Relaxed structures: CaNi3Al2

In CaNi3Al2, every Al atom was replaced by Zn or In. Each began in the structure of CaNi3Al2, and the atoms and the lattice relaxed within its symmetry.

CaNi3Al2 (P6/mmm), relaxed in LDA (GPAW):
{"group": "P6/mmm", "cell": {"a": 5.153, "c": 3.711}, "sites": [["Al", "2c", "1/3", "2/3", 0], ["Ca", "1a", 0, 0, 0], ["Ni", "3g", 0, 0.5, 0.5]]}

CaNi3Zn2 (P6/mmm), relaxed in PBEsol (our DFT code):
{"group": "P6/mmm", "cell": {"a": 5.083, "c": 3.84}, "sites": [["Ca", "1a", 0, 0, 0], ["Ni", "3g", 0, 0.5, 0.5], ["Zn", "2c", "1/3", "2/3", 0]]}

CaNi3Zn2 (P6/mmm), relaxed in LDA (GPAW):
{"group": "P6/mmm", "cell": {"a": 5.014, "c": 3.787}, "sites": [["Ca", "1a", 0, 0, 0], ["Ni", "3g", 0, 0.5, 0.5], ["Zn", "2c", "1/3", "2/3", 0]]}

CaNi3In2 (P6/mmm), unstable to distortion according to a learned potential, relaxed in PBEsol (our DFT code):
{"group": "P6/mmm", "cell": {"a": 5.414, "c": 4.073}, "sites": [["Ca", "1a", 0, 0, 0], ["In", "2c", "1/3", "2/3", 0], ["Ni", "3g", 0, 0.5, 0.5]]}

CaNi3In2 (P6/mmm), unstable to distortion according to a learned potential, relaxed in LDA (GPAW):
{"group": "P6/mmm", "cell": {"a": 5.341, "c": 4.015}, "sites": [["Ca", "1a", 0, 0, 0], ["In", "2c", "1/3", "2/3", 0], ["Ni", "3g", 0, 0.5, 0.5]]}

CaNi3Zn2 (P6/mmm), held on the lattice of CaNi3Al2, spin-polarized, relaxed in r2SCAN (our DFT code):
{"group": "P6/mmm", "cell": {"a": 5.249, "c": 3.743}, "sites": [["Ca", "1a", 0, 0, 0], ["Ni", "3g", 0, 0.5, 0.5], ["Zn", "2c", "1/3", "2/3", 0]]}

CaNi3Zn2 (P6/mmm), held on the lattice of CaNi3Al2, spin-polarized, relaxed in PBEsol (our DFT code):
{"group": "P6/mmm", "cell": {"a": 5.212, "c": 3.751}, "sites": [["Ca", "1a", 0, 0, 0], ["Ni", "3g", 0, 0.5, 0.5], ["Zn", "2c", "1/3", "2/3", 0]]}

CaNi3Zn2 (P6/mmm), held on the lattice of CaNi3Al2, spin-polarized, relaxed in LDA (GPAW):
{"group": "P6/mmm", "cell": {"a": 5.153, "c": 3.711}, "sites": [["Ca", "1a", 0, 0, 0], ["Ni", "3g", 0, 0.5, 0.5], ["Zn", "2c", "1/3", "2/3", 0]]}
